Relaxed structures: SiC

The amount of Cu in SiC was varied, by putting it in place of one Si atom (site 5 of 8) in cells of 64 and 16 atoms. In each cell the atoms and the lattice relaxed.

SiC (R3m), relaxed in HSE12s:
{"group": "R3m", "cell": {"a": 3.066, "c": 60.146}, "sites": [["C", "3a", 0, 0, 0.0308], ["C", "3a", 0, 0, 0.1142], ["C", "3a", 0, 0, 0.2391], ["C", "3a", 0, 0, 0.3225], ["C", "3a", 0, 0, 0.4892], ["C", "3a", 0, 0, 0.6143], ["C", "3a", 0, 0, 0.7393], ["C", "3a", 0, 0, 0.8642], ["Si", "3a", 0, 0, 0.083], ["Si", "3a", 0, 0, 0.2079], ["Si", "3a", 0, 0, 0.2913], ["Si", "3a", 0, 0, 0.4579], ["Si", "3a", 0, 0, 0.5829], ["Si", "3a", 0, 0, 0.7079], ["Si", "3a", 0, 0, 0.8329], ["Si", "3a", 0, 0, 0.9996]]}

Cu substituting for Si (site 5 of 8) in SiC (R3m), 3.12% Cu, spin-polarized, relaxed in r2SCAN:
{"group": "R3m", "cell": {"a": 6.163, "c": 60.558}, "sites": [["C", "3a", 0, 0, 0.0307], ["C", "3a", 0, 0, 0.1142], ["C", "3a", 0, 0, 0.2393], ["C", "3a", 0, 0, 0.3224], ["C", "3a", 0, 0, 0.4914], ["C", "3a", 0, 0, 0.6143], ["C", "3a", 0, 0, 0.7385], ["C", "3a", 0, 0, 0.8642], ["C", "9b", 0.0001, 0.5001, 0.6143], ["C", "9b", 0.0003, 0.5002, 0.7391], ["C", "9b", 0.0006, 0.5003, 0.0306], ["C", "9b", 0.0011, 0.5005, 0.8645], ["C", "9b", 0.1667, 0.3334, 0.6558], ["C", "9b", 0.1667, 0.3335, 0.5725], ["C", "9b", 0.1668, 0.3337, 0.8227], ["C", "9b", 0.1762, 0.3524, 0.4469], ["Cu", "3a", 0, 0, 0.458], ["Si", "3a", 0, 0, 0.083], ["Si", "3a", 0, 0, 0.2082], ["Si", "3a", 0, 0, 0.2912], ["Si", "3a", 0, 0, 0.583], ["Si", "3a", 0, 0, 0.7075], ["Si", "3a", 0, 0, 0.833], ["Si", "3a", 0, 0, 0.9995], ["Si", "9b", 0.0002, 0.5001, 0.7078], ["Si", "9b", 0.0002, 0.5001, 0.583], ["Si", "9b", 0.0004, 0.5002, 0.9994], ["Si", "9b", 0.0012, 0.5006, 0.8331], ["Si", "9b", 0.1667, 0.3334, 0.6246], ["Si", "9b", 0.1667, 0.3335, 0.5413], ["Si", "9b", 0.1671, 0.3342, 0.416], ["Si", "9b", 0.168, 0.3361, 0.7916]]}

Cu substituting for Si (site 5 of 8) in SiC (R3m), 3.12% Cu, spin-polarized, relaxed in PBEsol:
{"group": "R3m", "cell": {"a": 6.162, "c": 60.564}, "sites": [["C", "3a", 0, 0, 0.0307], ["C", "3a", 0, 0, 0.1142], ["C", "3a", 0, 0, 0.2394], ["C", "3a", 0, 0, 0.3223], ["C", "3a", 0, 0, 0.4911], ["C", "3a", 0, 0, 0.6142], ["C", "3a", 0, 0, 0.7384], ["C", "3a", 0, 0, 0.8643], ["C", "9b", 0.0002, 0.5001, 0.6143], ["C", "9b", 0.0004, 0.5002, 0.7391], ["C", "9b", 0.0008, 0.5004, 0.0306], ["C", "9b", 0.001, 0.5005, 0.8645], ["C", "9b", 0.1667, 0.3334, 0.6558], ["C", "9b", 0.1667, 0.3334, 0.5725], ["C", "9b", 0.1668, 0.3336, 0.8227], ["C", "9b", 0.1757, 0.3514, 0.4469], ["Cu", "3a", 0, 0, 0.4582], ["Si", "3a", 0, 0, 0.083], ["Si", "3a", 0, 0, 0.2082], ["Si", "3a", 0, 0, 0.2912], ["Si", "3a", 0, 0, 0.583], ["Si", "3a", 0, 0, 0.7074], ["Si", "3a", 0, 0, 0.833], ["Si", "3a", 0, 0, 0.9995], ["Si", "9b", 0.0002, 0.5001, 0.7078], ["Si", "9b", 0.0002, 0.5001, 0.583], ["Si", "9b", 0.0005, 0.5002, 0.9994], ["Si", "9b", 0.0006, 0.5003, 0.8331], ["Si", "9b", 0.1667, 0.3334, 0.6246], ["Si", "9b", 0.1667, 0.3334, 0.5413], ["Si", "9b", 0.1672, 0.3344, 0.416], ["Si", "9b", 0.1681, 0.3363, 0.7917]]}

Cu substituting for Si (site 5 of 8) in SiC (R3m), 3.12% Cu, spin-polarized, relaxed in r2SCAN+D3(BJ)-ATM:
{"group": "R3m", "cell": {"a": 6.148, "c": 60.411}, "sites": [["C", "3a", 0, 0, 0.0307], ["C", "3a", 0, 0, 0.1142], ["C", "3a", 0, 0, 0.2393], ["C", "3a", 0, 0, 0.3224], ["C", "3a", 0, 0, 0.4913], ["C", "3a", 0, 0, 0.6143], ["C", "3a", 0, 0, 0.7385], ["C", "3a", 0, 0, 0.8642], ["C", "9b", 0.0001, 0.5001, 0.6143], ["C", "9b", 0.0003, 0.5002, 0.7391], ["C", "9b", 0.0006, 0.5003, 0.0306], ["C", "9b", 0.001, 0.5005, 0.8645], ["C", "9b", 0.1667, 0.3334, 0.6558], ["C", "9b", 0.1667, 0.3335, 0.5725], ["C", "9b", 0.1668, 0.3336, 0.8227], ["C", "9b", 0.1761, 0.3522, 0.4469], ["Cu", "3a", 0, 0, 0.458], ["Si", "3a", 0, 0, 0.083], ["Si", "3a", 0, 0, 0.2082], ["Si", "3a", 0, 0, 0.2912], ["Si", "3a", 0, 0, 0.583], ["Si", "3a", 0, 0, 0.7075], ["Si", "3a", 0, 0, 0.833], ["Si", "3a", 0, 0, 0.9995], ["Si", "9b", 0.0002, 0.5001, 0.7078], ["Si", "9b", 0.0002, 0.5001, 0.583], ["Si", "9b", 0.0004, 0.5002, 0.9994], ["Si", "9b", 0.0012, 0.5006, 0.8331], ["Si", "9b", 0.1667, 0.3334, 0.6246], ["Si", "9b", 0.1667, 0.3334, 0.5413], ["Si", "9b", 0.1671, 0.3342, 0.416], ["Si", "9b", 0.1681, 0.3362, 0.7916]]}

Cu substituting for Si (site 5 of 8) in SiC (R3m), 12.5% Cu, spin-polarized, relaxed in r2SCAN:
16
Lattice="-1.5383 2.6644 0 1.5383 2.6644 0 -1.5383 -0.8881 -20.3747" pbc="T T T"
Si 0 1.776 -20.313
C -1.538 2.664 -19.692
Si -1.538 2.664 -17.797
C -1.538 0.888 -17.179
Si -1.538 0.888 -15.278
C -1.538 2.664 -14.656
Si -1.538 2.664 -12.753
C 0 1.776 -12.154
Si 0 1.776 -10.215
C 0 3.553 -9.7
Cu 0 3.553 -7.666
C -1.538 2.664 -6.856
Si -1.538 2.664 -4.981
C 0 1.776 -4.361
Si 0 1.776 -2.46
C -1.538 2.664 -1.833

Cu substituting for Si (site 5 of 8) in SiC (R3m), 12.5% Cu, spin-polarized, relaxed in PBEsol:
16
Lattice="-1.5383 2.6644 0 1.5383 2.6644 0 -1.5383 -0.8881 -20.3314" pbc="T T T"
Si 0 1.776 -20.274
C -1.538 2.664 -19.652
Si -1.538 2.664 -17.758
C -1.538 0.888 -17.139
Si -1.538 0.888 -15.24
C -1.538 2.664 -14.617
Si -1.538 2.664 -12.716
C 0 1.776 -12.114
Si 0 1.776 -10.181
C 0 3.552 -9.66
Cu 0 3.552 -7.651
C -1.538 2.664 -6.861
Si -1.538 2.664 -4.985
C 0 1.776 -4.365
Si 0 1.776 -2.464
C -1.538 2.664 -1.837

Cu substituting for Si (site 5 of 8) in SiC (R3m), 12.5% Cu, spin-polarized, relaxed in r2SCAN+D3(BJ)-ATM:
16
Lattice="-1.5347 2.6582 0 1.5347 2.6582 0 -1.5347 -0.8861 -20.3204" pbc="T T T"
Si 0 1.772 -20.259
C -1.535 2.658 -19.639
Si -1.535 2.658 -17.75
C -1.535 0.886 -17.133
Si -1.535 0.886 -15.237
C -1.535 2.658 -14.616
Si -1.535 2.658 -12.718
C 0 1.772 -12.12
Si 0 1.772 -10.186
C 0 3.544 -9.672
Cu 0 3.544 -7.646
C -1.535 2.658 -6.84
Si -1.535 2.658 -4.969
C 0 1.772 -4.35
Si 0 1.772 -2.454
C -1.535 2.658 -1.828
